Relaxed structures: Fe4Pd4Ni

Films of Fe4Pd4Ni were cut with (100) or (110) faces. Each has the bulk's composition, and bare surfaces. Indices refer to the conventional cell of the ordered crystal (I4/mmm). The in-plane lattice was held at the bulk's, and all atoms relaxed.

The (100) surface of Fe4Pd4Ni (I4/mmm), 8.0 Å film, spin-polarized, relaxed in PBEsol:
18
Lattice="3.6012 0 0 0 8.0297 0 0 0 19.663" pbc="T T F"
Pd 0 2.61 6.498
Pd 0 5.419 6.498
Fe 0 0 6.777
Fe 1.801 1.329 7.829
Ni 1.801 4.015 7.806
Fe 1.801 6.7 7.829
Pd 0 2.693 9.135
Pd 0 5.336 9.135
Fe 0 0 9.181
Pd 1.801 1.322 10.528
Fe 1.801 4.015 10.482
Pd 1.801 6.708 10.528
Fe 0 2.686 11.834
Fe 0 5.344 11.834
Ni 0 0 11.857
Fe 1.801 4.015 12.886
Pd 1.801 1.404 13.165
Pd 1.801 6.625 13.165

The (110) surface of Fe4Pd4Ni (I4/mmm), 11.4 Å film, spin-polarized, relaxed in PBEsol:
18
Lattice="3.6012 0 0 -1.8006 5.6778 0 0 0 22.5277" pbc="T T F"
Pd 0 0 6.476
Fe 1.801 1.91 6.588
Fe 0 3.767 6.588
Ni 1.801 0 8.381
Pd 0 1.864 8.411
Pd 1.801 3.814 8.411
Pd 0 0 10.299
Fe 1.801 1.934 10.344
Fe 0 3.744 10.344
Pd 1.801 0 12.229
Fe 0 1.934 12.183
Fe 1.801 3.744 12.183
Ni 0 0 14.147
Pd 1.801 1.864 14.117
Pd 0 3.814 14.117
Fe 0 1.91 15.939
Fe 1.801 3.767 15.939
Pd 1.801 0 16.052
